Relaxed structures: SrZn2Al6

In SrZn2Al6, one Sr atom in 4 was replaced by K or Eu. All runs used one cell of 36 atoms, in which the atoms and the lattice relaxed.

SrZn2Al6 (P4/mmm), relaxed in PBEsol:
{"group": "P4/mmm", "cell": {"a": 4.094, "c": 9.827}, "sites": [["Al", "1b", 0, 0, 0.5], ["Al", "1d", 0.5, 0.5, 0.5], ["Al", "4i", 0, 0.5, 0.2957], ["Sr", "1a", 0, 0, 0], ["Zn", "2h", 0.5, 0.5, 0.1296]]}

SrZn2Al6 (P4/mmm), relaxed in HSE06:
{"group": "P4/mmm", "cell": {"a": 4.123, "c": 9.978}, "sites": [["Al", "1b", 0, 0, 0.5], ["Al", "1d", 0.5, 0.5, 0.5], ["Al", "4i", 0, 0.5, 0.299], ["Sr", "1a", 0, 0, 0], ["Zn", "2h", 0.5, 0.5, 0.1316]]}

K substituting for Sr in SrZn2Al6 (P4/mmm), 1 in 4, relaxed in PBEsol:
{"group": "I4/mmm", "cell": {"a": 8.183, "c": 19.751}, "sites": [["Al", "4d", 0, 0.5, 0.25], ["Al", "4e", 0, 0, 0.2492], ["Al", "8f", 0.25, 0.25, 0.25], ["Al", "16n", 0, 0.2492, 0.3516], ["Al", "16n", 0, 0.2515, 0.1485], ["K", "2a", 0, 0, 0], ["Sr", "2b", 0, 0, 0.5], ["Sr", "4c", 0, 0.5, 0], ["Zn", "16m", 0.2494, 0.2494, 0.435]]}

K substituting for Sr in SrZn2Al6 (P4/mmm), 1 in 4, relaxed in HSE06:
{"group": "I4/mmm", "cell": {"a": 8.237, "c": 20.076}, "sites": [["Al", "4d", 0, 0.5, 0.25], ["Al", "4e", 0, 0, 0.2493], ["Al", "8f", 0.25, 0.25, 0.25], ["Al", "16n", 0, 0.2491, 0.3501], ["Al", "16n", 0, 0.2518, 0.1503], ["K", "2a", 0, 0, 0], ["Sr", "2b", 0, 0, 0.5], ["Sr", "4c", 0, 0.5, 0], ["Zn", "16m", 0.2498, 0.2498, 0.434]]}

Eu substituting for Sr in SrZn2Al6 (P4/mmm), 1 in 4, spin-polarized, relaxed in PBEsol:
{"group": "I4/mmm", "cell": {"a": 8.168, "c": 19.595}, "sites": [["Al", "4d", 0, 0.5, 0.25], ["Al", "4e", 0, 0, 0.2509], ["Al", "8f", 0.25, 0.25, 0.25], ["Al", "16n", 0, 0.248, 0.1474], ["Al", "16n", 0, 0.251, 0.3527], ["Eu", "2a", 0, 0, 0], ["Sr", "2b", 0, 0, 0.5], ["Sr", "4c", 0, 0.5, 0], ["Zn", "16m", 0.2478, 0.2478, 0.0642]]}

Eu substituting for Sr in SrZn2Al6 (P4/mmm), 1 in 4, spin-polarized, relaxed in HSE06:
{"group": "I4/mmm", "cell": {"a": 8.236, "c": 19.936}, "sites": [["Al", "4d", 0, 0.5, 0.25], ["Al", "4e", 0, 0, 0.2504], ["Al", "8f", 0.25, 0.25, 0.25], ["Al", "16n", 0, 0.249, 0.1493], ["Al", "16n", 0, 0.2505, 0.3507], ["Eu", "2a", 0, 0, 0], ["Sr", "2b", 0, 0, 0.5], ["Sr", "4c", 0, 0.5, 0], ["Zn", "16m", 0.2489, 0.2489, 0.0655]]}
